Sc4Al3 (P6/mmm)

This crystal was modelled from Hf4Al3 (P6/mmm) by replacing Hf by Sc.

Structure relaxed by r2SCAN in our DFT code. Relaxed separately: the hybrid HSE06 (our DFT code) and PBEsol (our DFT code).

Computing times, on virtual CPUs of a shared AMD EPYC server
Method | k-points | One run
r2SCAN (our DFT code) | 8×8×6 | 30 s on 1 CPU
PBEsol (our DFT code) | 8×8×6 | 17 s on 1 CPU
r2SCAN+rVV10 (our DFT code) | 8×8×6 | 19 s on 1 CPU
TM (VASP) | 8×8×6 | not given
HSE06 (our DFT code) | 7×7×5 | 26 s on 4 CPUs
One run is the wall time to compute the 7-atom cell from scratch, at fixed geometry with those k-points, plus any analysis of its bands, orbitals and charges, which differs between methods.

The resistivity is only the part that phonons cause in a perfect, ordered crystal, by the Boltzmann equation with harmonic phonons and no thermal expansion. In tests, half of 74 compounds measured 1.1 to 2 times r2SCAN's value, or 1.2 to 2.1 times PBEsol's, in part from their defects. A quarter measured more, carbides often several times as much, and a few about a third less than was computed. With a mean free path under about 3 nm a real metal's resistivity begins to saturate. That is left out, and may be why PBEsol puts titanium's and vanadium's about 25% high. Vanadium's is 60% high in r2SCAN, which makes its coupling too strong. The mean over directions is the inverse of the mean conductivity, and is near a polycrystal's value. HSE06 tends to make a metal's bands too wide and its moments too large, so a GGA is often nearer to measurement.

The crystal is hexagonal (P6/mmm). Its primitive cell in POSCAR format:
Sc4Al3
1.0
5.4639 0 0
-2.7319 4.7318 0
0 0 5.4833
Al Sc
3 4
Direct
0.5 0 0.5
0.5 0.5 0.5
0 0.5 0.5
0.3333 0.6667 0
0.6667 0.3333 0
0 0 0.2563
0 0 0.7437

At 0 K, r2SCAN finds no imaginary vibration in a supercell of 56 atoms.

Formation energy (eV/atom): r2SCAN gives −0.367, HSE06 gives −0.359, PBEsol gives −0.330
Volume per atom (Å³): r2SCAN gives 20.25, HSE06 gives 20.44, PBEsol gives 19.75
Resistivity from phonons at 300 K (mean over directions), in μΩ cm: r2SCAN gives 46.9, PBEsol gives 52.3
Bulk modulus (GPa): HSE06 gives 74, PBEsol gives 76

It has no band gap in r2SCAN, and the states at the Fermi level are mainly Sc d. It has none in HSE06 either.